Relaxed structures: Cd2Zn4Se3Te3

One point defect at a time was put into Cd2Zn4Se3Te3: Zn vacancy (site 1 of 4); Zn vacancy (site 2 of 4); Te vacancy (site 1 of 3). The perfect cell has 36 atoms. Its lattice was held, and the atoms relaxed.

Cd2Zn4Se3Te3 (P3m1), relaxed in PBEsol (VASP):
{"group": "P3m1", "cell": {"a": 4.239, "c": 20.914}, "sites": [["Cd", "1b", "1/3", "2/3", 0.4968], ["Cd", "1c", "2/3", "1/3", 0.6677], ["Se", "1b", "1/3", "2/3", 0.3705], ["Se", "1b", "1/3", "2/3", 0.7126], ["Se", "1c", "2/3", "1/3", 0.5419], ["Te", "1b", "1/3", "2/3", 0.0423], ["Te", "1c", "2/3", "1/3", 0.2115], ["Te", "1c", "2/3", "1/3", 0.873], ["Zn", "1b", "1/3", "2/3", 0.1679], ["Zn", "1b", "1/3", "2/3", 0.8294], ["Zn", "1c", "2/3", "1/3", 0.3377], ["Zn", "1c", "2/3", "1/3", 0.9986]]}

A neutral Zn vacancy (site 1 of 4) in Cd2Zn4Se3Te3 (P3m1), 36-atom cell, relaxed in PBEsol (VASP):
{"group": "P31m", "cell": {"a": 7.342, "c": 20.914}, "sites": [["Cd", "1a", 0, 0, 0.3322], ["Cd", "2b", "1/3", "2/3", 0.3312], ["Cd", "3c", 0, 0.3341, 0.5034], ["Se", "1a", 0, 0, 0.4583], ["Se", "2b", "1/3", "2/3", 0.4573], ["Se", "3c", 0, 0.3324, 0.2861], ["Se", "3c", 0, 0.3341, 0.63], ["Te", "1a", 0, 0, 0.1145], ["Te", "1a", 0, 0, 0.7886], ["Te", "2b", "1/3", "2/3", 0.1253], ["Te", "2b", "1/3", "2/3", 0.7907], ["Te", "3c", 0, 0.3086, 0.9606], ["Zn", "1a", 0, 0, 0.6626], ["Zn", "2b", "1/3", "2/3", 0.664], ["Zn", "2b", "1/3", "2/3", 0.9983], ["Zn", "3c", 0, 0.319, 0.1692], ["Zn", "3c", 0, 0.3325, 0.837]]}

A neutral Zn vacancy (site 2 of 4) in Cd2Zn4Se3Te3 (P3m1), 36-atom cell, relaxed in PBEsol (VASP):
{"group": "P31m", "cell": {"a": 7.342, "c": 20.914}, "sites": [["Cd", "1a", 0, 0, 0.5022], ["Cd", "2b", "1/3", "2/3", 0.5005], ["Cd", "3c", 0, 0.684, 0.329], ["Se", "1a", 0, 0, 0.2737], ["Se", "1a", 0, 0, 0.6295], ["Se", "2b", "1/3", "2/3", 0.2873], ["Se", "2b", "1/3", "2/3", 0.6283], ["Se", "3c", 0, 0.6679, 0.4562], ["Te", "1a", 0, 0, 0.9581], ["Te", "2b", "1/3", "2/3", 0.9603], ["Te", "3c", 0, 0.6657, 0.7889], ["Te", "3c", 0, 0.6911, 0.1306], ["Zn", "1a", 0, 0, 0.8328], ["Zn", "2b", "1/3", "2/3", 0.1707], ["Zn", "2b", "1/3", "2/3", 0.8346], ["Zn", "3c", 0, 0.6658, 0.6615], ["Zn", "3c", 0, 0.6675, 0.0071]]}

A neutral Te vacancy (site 1 of 3) in Cd2Zn4Se3Te3 (P3m1), 36-atom cell, relaxed in PBEsol (VASP):
35
Lattice="6.3584 3.671 0 6.3584 -3.671 0 0 0 -20.9143" pbc="T T T"
Zn 10.417 -1.157 -20.891
Zn 1.972 -1.101 -20.892
Zn 6.029 -1.032 -20.113
Te 10.712 -1.137 -18.278
Te 8.452 2.301 -18.278
Zn 4.673 -1.976 -17.761
Zn 6.157 0.579 -17.775
Zn 2.558 0.967 -17.224
Se 4.434 -2.457 -15.217
Se 6.459 1.049 -15.226
Se 2.184 1.181 -14.876
Cd 8.595 2.282 -14.197
Cd 4.437 2.414 -14.196
Cd 6.355 -1.224 -13.926
Se 4.304 2.437 -11.499
Se 8.515 2.391 -11.499
Se 6.389 -1.245 -11.309
Cd 2.21 1.169 -10.485
Cd 6.395 1.25 -10.408
Cd 10.589 1.174 -10.411
Se 8.471 -2.445 -7.79
Se 10.553 1.228 -7.741
Se 6.331 1.258 -7.738
Zn 6.338 -1.214 -7.077
Zn 2.087 -1.191 -6.973
Zn 10.552 -1.212 -6.975
Te 6.29 -1.184 -4.417
Te 2.041 -1.16 -4.287
Te 10.503 -1.186 -4.288
Zn 4.202 -2.375 -3.394
Zn 6.277 1.221 -3.397
Zn 8.342 -2.368 -3.308
Te 4.174 -2.307 -0.732
Te 6.205 1.212 -0.735
Te 8.151 -2.258 -0.639
